Relaxed structures: TaWRu6

One point defect at a time was put into TaWRu6: W-on-Ru antisite (next to 8 Ru, 2 Ta and 2 W); Ta vacancy. The perfect cell has 32 atoms. Its lattice was held, and the atoms relaxed.

A neutral W-on-Ru antisite (next to 8 Ru, 2 Ta and 2 W) in TaWRu6 (P4/mmm), 32-atom cell, relaxed in r2SCAN:
32
Lattice="0 7.7027 0 -7.7027 0 0 3.8514 3.8514 7.7124" pbc="T T T"
Ru -7.681 0 0
Ru -3.874 0 0
Ru -3.822 3.851 0.004
Ru -0.029 3.851 0.004
Ta -1.926 1.849 0.057
Ta -1.926 5.854 0.057
Ru -3.854 1.925 1.973
Ru 0.003 1.925 1.973
Ru -5.777 3.851 1.98
Ru -1.926 3.851 1.965
Ru -3.854 5.778 1.973
Ru 0.003 5.778 1.973
Ru -5.777 7.703 1.983
Ru -1.926 7.703 1.971
W -5.777 1.983 3.804
W -5.777 5.72 3.804
Ru -3.856 7.703 3.847
Ru 0.005 7.703 3.847
Ru -3.844 3.851 3.854
Ru -0.007 3.851 3.854
W -1.926 5.779 3.868
W -1.926 9.627 3.868
Ru -1.926 3.851 5.735
Ru 1.926 3.851 5.739
Ru -3.868 5.77 5.74
Ru 0.017 5.77 5.74
Ru -1.926 7.703 5.737
W 1.926 7.703 5.742
Ru -3.868 9.635 5.74
Ru 0.017 9.635 5.74
Ta -1.926 5.789 7.7
Ta -1.926 9.616 7.7

A neutral W-on-Ru antisite (next to 8 Ru, 2 Ta and 2 W) in TaWRu6 (P4/mmm), 32-atom cell, relaxed in PBEsol:
32
Lattice="0 7.6694 0 -7.6694 0 0 3.8347 3.8347 7.6784" pbc="T T T"
Ru -3.813 3.835 0.005
Ru -0.022 3.835 0.005
Ta -1.917 1.849 0.051
Ta -1.917 5.82 0.051
Ru -3.837 1.917 1.962
Ru 0.003 1.917 1.962
Ru -5.752 3.835 1.97
Ru -1.917 3.835 1.952
Ru -3.837 5.753 1.962
Ru 0.003 5.753 1.962
Ru -5.752 7.669 1.969
Ru -1.917 7.669 1.958
W -5.752 1.966 3.794
Ru -3.828 3.835 3.837
Ru -0.007 3.835 3.837
W -5.752 5.703 3.794
W -1.917 5.751 3.847
Ru -3.837 7.669 3.83
Ru 0.003 7.669 3.83
W -1.917 9.587 3.847
Ru -1.917 3.835 5.714
Ru 1.917 3.835 5.716
Ru -3.847 5.746 5.718
Ru 0.013 5.746 5.718
Ru -1.917 7.669 5.714
W 1.917 7.669 5.722
Ru -3.847 9.593 5.718
Ru 0.013 9.593 5.718
Ru -3.815 3.835 7.678
Ru -0.02 3.835 7.678
Ta -1.917 5.76 7.669
Ta -1.917 9.578 7.669

A neutral Ta vacancy in TaWRu6 (P4/mmm), 32-atom cell, relaxed in r2SCAN:
{"group": "I4/mmm", "cell": {"a": 7.703, "c": 15.425}, "sites": [["Ru", "8f", 0.25, 0.25, 0.25], ["Ru", "8h", 0.2361, 0.2361, 0.5], ["Ru", "16n", 0, 0.2476, 0.3722], ["Ru", "16n", 0, 0.2486, 0.1265], ["Ta", "2a", 0, 0, 0], ["Ta", "4c", 0, 0.5, 0], ["W", "4d", 0, 0.5, 0.25], ["W", "4e", 0, 0, 0.2488]]}

A neutral Ta vacancy in TaWRu6 (P4/mmm), 32-atom cell, relaxed in PBEsol:
{"group": "I4/mmm", "cell": {"a": 7.669, "c": 15.357}, "sites": [["Ru", "8f", 0.25, 0.25, 0.25], ["Ru", "8h", 0.2377, 0.2377, 0.5], ["Ru", "16n", 0, 0.2473, 0.3728], ["Ru", "16n", 0, 0.2488, 0.1266], ["Ta", "2a", 0, 0, 0], ["Ta", "4c", 0, 0.5, 0], ["W", "4d", 0, 0.5, 0.25], ["W", "4e", 0, 0, 0.2489]]}
